Relaxed structures: Ga

In pure Ga, every Ga atom was replaced by Al, Si or Ge. Each began in the structure of Ga, and the atoms and the lattice relaxed within its symmetry.

Ga (Cmcm), relaxed in rVV10 (VASP):
{"group": "Cmcm", "cell": {"a": 2.859, "b": 8.193, "c": 3.435}, "sites": [["Ga", "4c", 0, 0.1339, 0.75]]}

Ga (Cmcm), relaxed in r2SCAN+SOC (our DFT code):
{"group": "Cmcm", "cell": {"a": 2.742, "b": 7.884, "c": 3.362}, "sites": [["Ga", "4c", 0, 0.1339, 0.75]]}

Ga (Cmcm), relaxed in MS-PBEl (VASP):
{"group": "Cmcm", "cell": {"a": 2.793, "b": 7.947, "c": 3.313}, "sites": [["Ga", "4c", 0, 0.1349, 0.75]]}

Ga (Cmcm), relaxed in HSE06 (our DFT code):
{"group": "Cmcm", "cell": {"a": 2.779, "b": 8.147, "c": 3.284}, "sites": [["Ga", "4c", 0, 0.1337, 0.75]]}

Ga (Cmcm), relaxed in optB88-vdW (CP2K):
{"group": "Cmcm", "cell": {"a": 2.842, "b": 8.181, "c": 3.437}, "sites": [["Ga", "4c", 0, 0.1332, 0.75]]}

Al (Cmcm), unstable to distortion according to a learned potential, relaxed in rVV10 (VASP):
{"group": "Cmcm", "cell": {"a": 2.817, "b": 8.636, "c": 2.908}, "sites": [["Al", "4c", 0, 0.1358, 0.75]]}

Al (Cmcm), unstable to distortion according to a learned potential, relaxed in r2SCAN+SOC (our DFT code):
{"group": "Cmcm", "cell": {"a": 2.815, "b": 8.575, "c": 2.858}, "sites": [["Al", "4c", 0, 0.1365, 0.75]]}

Al (Cmcm), unstable to distortion according to a learned potential, relaxed in MS-PBEl (VASP):
{"group": "Cmcm", "cell": {"a": 2.776, "b": 8.62, "c": 2.939}, "sites": [["Al", "4c", 0, 0.1349, 0.75]]}

Al (Cmcm), unstable to distortion according to a learned potential, relaxed in HSE06 (our DFT code):
{"group": "Cmcm", "cell": {"a": 2.779, "b": 8.838, "c": 2.847}, "sites": [["Al", "4c", 0, 0.1354, 0.75]]}

Al (Cmcm), unstable to distortion according to a learned potential, relaxed in optB88-vdW (CP2K):
{"group": "Cmcm", "cell": {"a": 2.849, "b": 8.456, "c": 2.988}, "sites": [["Al", "4c", 0, 0.1368, 0.75]]}

Si (Cmcm), unstable to distortion according to a learned potential, relaxed in r2SCAN (our DFT code) (doubtful):
{"group": "Cmcm", "cell": {"a": 2.647, "b": 6.586, "c": 3.435}, "sites": [["Si", "4c", 0, 0.1419, 0.75]]}

Si (Cmcm), unstable to distortion according to a learned potential, relaxed in PBEsol (our DFT code):
{"group": "Cmcm", "cell": {"a": 2.644, "b": 6.528, "c": 3.435}, "sites": [["Si", "4c", 0, 0.1409, 0.75]]}

Si (Cmcm), unstable to distortion according to a learned potential, relaxed in rVV10 (VASP):
{"group": "Cmcm", "cell": {"a": 2.73, "b": 6.644, "c": 3.456}, "sites": [["Si", "4c", 0, 0.1431, 0.75]]}

Si (Cmcm), unstable to distortion according to a learned potential, relaxed in r2SCAN+SOC (our DFT code):
{"group": "Cmcm", "cell": {"a": 2.661, "b": 6.57, "c": 3.428}, "sites": [["Si", "4c", 0, 0.1426, 0.75]]}

Si (Cmcm), unstable to distortion according to a learned potential, relaxed in MS-PBEl (VASP):
{"group": "Cmcm", "cell": {"a": 2.72, "b": 6.445, "c": 3.392}, "sites": [["Si", "4c", 0, 0.1427, 0.75]]}

Si (Cmcm), unstable to distortion according to a learned potential, relaxed in HSE06 (our DFT code):
{"group": "Cmcm", "cell": {"a": 2.635, "b": 6.537, "c": 3.454}, "sites": [["Si", "4c", 0, 0.1414, 0.75]]}

Si (Cmcm), unstable to distortion according to a learned potential, relaxed in optB88-vdW (CP2K):
{"group": "Cmcm", "cell": {"a": 2.777, "b": 6.578, "c": 3.434}, "sites": [["Si", "4c", 0, 0.1445, 0.75]]}

Ge (Cmcm), unstable to distortion according to a learned potential, relaxed in r2SCAN (our DFT code):
{"group": "Cmcm", "cell": {"a": 2.955, "b": 7.153, "c": 3.648}, "sites": [["Ge", "4c", 0, 0.143, 0.75]]}

Ge (Cmcm), unstable to distortion according to a learned potential, relaxed in PBEsol (our DFT code):
{"group": "Cmcm", "cell": {"a": 2.923, "b": 7.116, "c": 3.634}, "sites": [["Ge", "4c", 0, 0.1418, 0.75]]}

Ge (Cmcm), unstable to distortion according to a learned potential, relaxed in rVV10 (VASP):
{"group": "Cmcm", "cell": {"a": 3.028, "b": 7.463, "c": 3.724}, "sites": [["Ge", "4c", 0, 0.1431, 0.75]]}

Ge (Cmcm), unstable to distortion according to a learned potential, relaxed in r2SCAN+SOC (our DFT code):
{"group": "Cmcm", "cell": {"a": 2.957, "b": 7.149, "c": 3.645}, "sites": [["Ge", "4c", 0, 0.1432, 0.75]]}

Ge (Cmcm), unstable to distortion according to a learned potential, relaxed in MS-PBEl (VASP):
{"group": "Cmcm", "cell": {"a": 2.917, "b": 7.274, "c": 3.586}, "sites": [["Ge", "4c", 0, 0.1411, 0.75]]}

Ge (Cmcm), unstable to distortion according to a learned potential, relaxed in HSE06 (our DFT code):
{"group": "Cmcm", "cell": {"a": 2.965, "b": 7.16, "c": 3.629}, "sites": [["Ge", "4c", 0, 0.1429, 0.75]]}

Ge (Cmcm), unstable to distortion according to a learned potential, relaxed in optB88-vdW (CP2K):
{"group": "Cmcm", "cell": {"a": 3.043, "b": 7.448, "c": 3.74}, "sites": [["Ge", "4c", 0, 0.1427, 0.75]]}
